Relaxed structures: HgZn4Se2Te3

Films of HgZn4Se2Te3 with (11-20) faces were cut to different thicknesses. Each has the bulk's composition, and bare surfaces. Indices refer to the conventional cell of the ordered crystal (R3m). The in-plane lattice was held at the bulk's, and all atoms relaxed.

The (11-20) surface of HgZn4Se2Te3 (R3m), 4.2 Å film, relaxed in HSE06:
20
Lattice="17.7313 -0.0066 0 -1.0303 7.3409 0 0 0 15.1131" pbc="T T F"
Te 5.478 6.705 5.982
Te 9.529 2.479 6.223
Te 12.703 5.493 6.243
Se 2.126 3.692 6.508
Se 16.854 0.983 6.554
Zn 8.739 0.146 7.112
Zn 11.853 3.211 7.185
Zn 15.031 6.144 7.236
Zn 1.343 1.554 7.323
Hg 4.539 4.427 7.259
Zn 0.828 5.225 7.79
Hg 5.054 0.757 7.854
Zn 15.546 2.473 7.877
Zn 11.338 6.882 7.928
Zn 8.224 3.816 8.001
Se 2.641 0.022 8.605
Se 16.339 4.653 8.56
Te 13.218 1.823 8.87
Te 9.014 6.15 8.89
Te 5.994 3.035 9.132

The (11-20) surface of HgZn4Se2Te3 (R3m), 4.2 Å film, relaxed in PBEsol:
20
Lattice="17.5555 0 0 -1.0174 7.2489 0 0 0 15.1131" pbc="T T F"
Te 5.444 6.631 5.977
Te 9.442 2.455 6.225
Te 12.583 5.426 6.245
Se 16.684 0.973 6.542
Se 2.096 3.641 6.498
Zn 8.654 0.152 7.125
Zn 11.734 3.177 7.201
Zn 14.881 6.069 7.246
Zn 1.322 1.531 7.333
Hg 4.494 4.377 7.266
Hg 5.002 0.753 7.847
Zn 0.814 5.155 7.78
Zn 15.389 2.444 7.867
Zn 11.225 6.802 7.912
Zn 8.145 3.777 7.988
Se 2.605 0.016 8.615
Se 16.176 4.598 8.571
Te 13.091 1.802 8.868
Te 8.933 6.079 8.888
Te 5.953 3.006 9.136

The (11-20) surface of HgZn4Se2Te3 (R3m), 4.2 Å film, relaxed in r2SCAN:
20
Lattice="17.684 0 0 -1.0248 7.302 0 0 0 15.1131" pbc="T T F"
Te 5.49 6.668 5.955
Te 9.502 2.482 6.229
Te 12.668 5.476 6.251
Se 2.119 3.655 6.521
Se 16.808 0.979 6.568
Zn 8.715 0.156 7.108
Zn 11.813 3.21 7.193
Zn 14.984 6.117 7.243
Zn 1.333 1.535 7.335
Hg 4.542 4.407 7.275
Hg 5.054 0.756 7.838
Zn 0.821 5.186 7.778
Zn 15.496 2.466 7.87
Zn 11.301 6.861 7.92
Zn 8.202 3.807 8.005
Se 16.295 4.63 8.545
Se 2.631 0.004 8.592
Te 13.18 1.825 8.862
Te 8.989 6.133 8.884
Te 6.003 3.017 9.158

The (11-20) surface of HgZn4Se2Te3 (R3m), 6.3 Å film, relaxed in HSE06:
30
Lattice="17.7313 -0.0066 0 -1.0303 7.3409 0 0 0 17.2262" pbc="T T F"
Te 5.256 7.019 6.038
Te 9.454 2.606 6.257
Te 12.665 5.573 6.284
Se 16.797 1.022 6.535
Se 1.833 3.852 6.507
Zn 8.718 0.181 6.836
Hg 4.312 4.543 6.767
Zn 11.909 3.169 6.882
Zn 15.103 6.092 7.03
Zn 1.351 1.552 7.085
Se 2.614 0.115 8.613
Hg 5.41 0.44 8.613
Te 13.259 1.76 8.613
Zn 15.924 2.07 8.613
Te 5.92 3.207 8.613
Zn 8.581 3.503 8.613
Se 16.284 4.633 8.613
Zn 1.046 4.933 8.613
Te 9.03 6.149 8.613
Zn 11.721 6.475 8.613
Zn 1.351 1.552 10.141
Zn 15.103 6.092 10.196
Zn 11.909 3.169 10.344
Zn 8.718 0.181 10.39
Hg 4.312 4.543 10.459
Se 16.797 1.022 10.691
Se 1.833 3.852 10.719
Te 12.665 5.573 10.942
Te 9.454 2.606 10.969
Te 5.256 7.019 11.188

The (11-20) surface of HgZn4Se2Te3 (R3m), 6.3 Å film, relaxed in PBEsol:
30
Lattice="17.5555 0 0 -1.0174 7.2489 0 0 0 17.2262" pbc="T T F"
Te 5.219 6.947 6.042
Te 9.362 2.587 6.273
Te 12.534 5.517 6.302
Se 16.625 1.015 6.546
Se 1.796 3.804 6.519
Hg 4.264 4.495 6.814
Zn 8.626 0.193 6.882
Zn 11.784 3.145 6.936
Zn 1.326 1.536 7.143
Zn 14.938 6.026 7.085
Se 2.603 0.092 8.613
Hg 5.371 0.406 8.613
Te 13.144 1.733 8.613
Zn 15.777 2.042 8.613
Te 5.893 3.16 8.613
Zn 8.522 3.454 8.613
Se 16.133 4.562 8.613
Zn 1.043 4.859 8.613
Te 8.958 6.069 8.613
Zn 11.612 6.389 8.613
Zn 1.326 1.536 10.084
Zn 14.938 6.026 10.141
Zn 8.626 0.193 10.344
Zn 11.784 3.145 10.291
Hg 4.264 4.495 10.412
Se 16.625 1.015 10.68
Se 1.796 3.804 10.708
Te 12.534 5.517 10.924
Te 9.362 2.587 10.953
Te 5.219 6.947 11.184

The (11-20) surface of HgZn4Se2Te3 (R3m), 6.3 Å film, relaxed in r2SCAN:
30
Lattice="17.684 0 0 -1.0248 7.302 0 0 0 17.2262" pbc="T T F"
Te 5.266 6.988 6.017
Te 9.437 2.604 6.265
Te 12.632 5.552 6.293
Se 16.752 1.016 6.548
Se 1.805 3.823 6.519
Hg 4.286 4.523 6.786
Zn 8.695 0.196 6.855
Zn 11.872 3.169 6.912
Zn 1.336 1.54 7.123
Zn 15.051 6.069 7.063
Se 2.613 0.102 8.613
Hg 5.447 0.401 8.613
Te 13.231 1.757 8.613
Zn 15.883 2.063 8.613
Te 5.926 3.189 8.613
Zn 8.57 3.493 8.613
Se 16.241 4.606 8.613
Zn 1.036 4.907 8.613
Te 9.014 6.127 8.613
Zn 11.694 6.448 8.613
Zn 1.336 1.54 10.103
Zn 15.051 6.069 10.163
Zn 11.872 3.169 10.314
Zn 8.695 0.196 10.371
Hg 4.286 4.523 10.441
Se 16.752 1.016 10.678
Se 1.805 3.823 10.707
Te 12.632 5.552 10.933
Te 9.437 2.604 10.962
Te 5.266 6.988 11.21

The (11-20) surface of HgZn4Se2Te3 (R3m), 8.5 Å film, relaxed in HSE06:
40
Lattice="17.7313 -0.0066 0 -1.0303 7.3409 0 0 0 19.3393" pbc="T T F"
Te 5.298 6.94 5.818
Te 9.456 2.604 6.175
Te 12.715 5.563 6.218
Se 1.842 3.867 6.543
Se 16.769 1.04 6.59
Zn 8.666 0.209 6.841
Zn 11.87 3.219 6.943
Hg 4.327 4.578 6.86
Zn 1.283 1.613 7.239
Zn 15.078 6.126 7.177
Hg 5.2 0.564 8.17
Zn 8.495 3.57 8.427
Zn 11.632 6.553 8.403
Zn 15.841 2.161 8.553
Zn 1.043 4.999 8.559
Te 8.982 6.19 8.616
Se 2.551 0.162 8.698
Te 13.19 1.811 8.68
Te 5.866 3.22 8.703
Se 16.287 4.679 8.715
Se 16.802 1.008 10.624
Se 2.036 3.832 10.641
Te 5.351 6.89 10.636
Te 9.497 2.52 10.724
Te 12.675 5.481 10.659
Zn 1.559 1.328 10.781
Zn 15.325 5.832 10.786
Zn 12.147 2.882 10.937
Zn 7.98 7.241 10.912
Hg 4.685 4.235 11.169
Zn 0.768 5.284 12.1
Zn 15.593 2.455 12.162
Zn 11.355 6.89 12.397
Hg 4.842 0.908 12.48
Zn 8.151 3.879 12.498
Se 16.254 4.711 12.749
Se 2.357 0.196 12.796
Te 13.23 1.893 13.122
Te 8.941 6.275 13.164
Te 5.813 3.269 13.521

The (11-20) surface of HgZn4Se2Te3 (R3m), 8.5 Å film, relaxed in PBEsol:
40
Lattice="17.5555 0 0 -1.0174 7.2489 0 0 0 19.3393" pbc="T T F"
Te 5.274 6.853 5.816
Te 9.36 2.586 6.207
Te 12.59 5.505 6.248
Se 16.59 1.039 6.619
Se 1.805 3.823 6.575
Zn 8.575 0.217 6.887
Hg 4.277 4.54 6.922
Zn 11.74 3.197 7.003
Zn 14.915 6.061 7.237
Zn 1.252 1.602 7.304
Hg 5.162 0.542 8.162
Zn 8.425 3.522 8.45
Zn 11.522 6.466 8.421
Zn 15.683 2.136 8.581
Zn 1.04 4.931 8.589
Te 8.903 6.113 8.63
Se 2.533 0.151 8.713
Te 13.062 1.787 8.698
Te 5.827 3.177 8.736
Se 16.132 4.616 8.732
Se 16.641 0.992 10.607
Se 2.024 3.775 10.626
Te 12.554 5.411 10.641
Te 5.319 6.801 10.603
Te 9.412 2.489 10.709
Zn 1.548 1.306 10.751
Zn 15.174 5.761 10.759
Zn 12.031 2.842 10.918
Zn 7.916 7.146 10.889
Hg 4.653 4.167 11.177
Zn 0.743 5.226 12.036
Zn 15.424 2.437 12.102
Zn 11.231 6.822 12.336
Hg 4.786 0.916 12.417
Zn 8.066 3.842 12.452
Se 16.082 4.663 12.72
Se 2.314 0.199 12.764
Te 13.098 1.881 13.091
Te 8.851 6.21 13.132
Te 5.783 3.229 13.523

The (11-20) surface of HgZn4Se2Te3 (R3m), 8.5 Å film, relaxed in r2SCAN:
40
Lattice="17.684 0 0 -1.0248 7.302 0 0 0 19.3393" pbc="T T F"
Te 5.324 6.888 5.782
Te 9.434 2.599 6.192
Te 12.685 5.541 6.233
Se 16.718 1.042 6.613
Se 1.821 3.843 6.568
Zn 8.645 0.215 6.855
Hg 4.313 4.562 6.897
Zn 11.83 3.218 6.972
Zn 15.028 6.106 7.207
Zn 1.262 1.609 7.277
Hg 5.19 0.565 8.113
Zn 8.48 3.55 8.441
Zn 11.607 6.519 8.414
Zn 15.796 2.157 8.57
Zn 1.038 4.971 8.575
Te 8.967 6.16 8.614
Se 2.54 0.156 8.701
Te 13.157 1.806 8.681
Te 5.867 3.2 8.735
Se 16.244 4.659 8.719
Se 16.757 1.008 10.62
Se 2.027 3.807 10.638
Te 5.354 6.851 10.604
Te 9.48 2.509 10.725
Te 12.644 5.457 10.658
Zn 1.55 1.32 10.764
Zn 15.284 5.808 10.769
Zn 12.12 2.868 10.925
Zn 7.968 7.201 10.898
Hg 4.678 4.216 11.226
Zn 15.54 2.455 12.132
Zn 0.749 5.26 12.062
Hg 4.825 0.911 12.442
Zn 11.317 6.869 12.368
Zn 8.133 3.866 12.484
Se 16.206 4.693 12.726
Se 2.333 0.192 12.771
Te 13.198 1.891 13.106
Te 8.921 6.25 13.147
Te 5.837 3.237 13.558
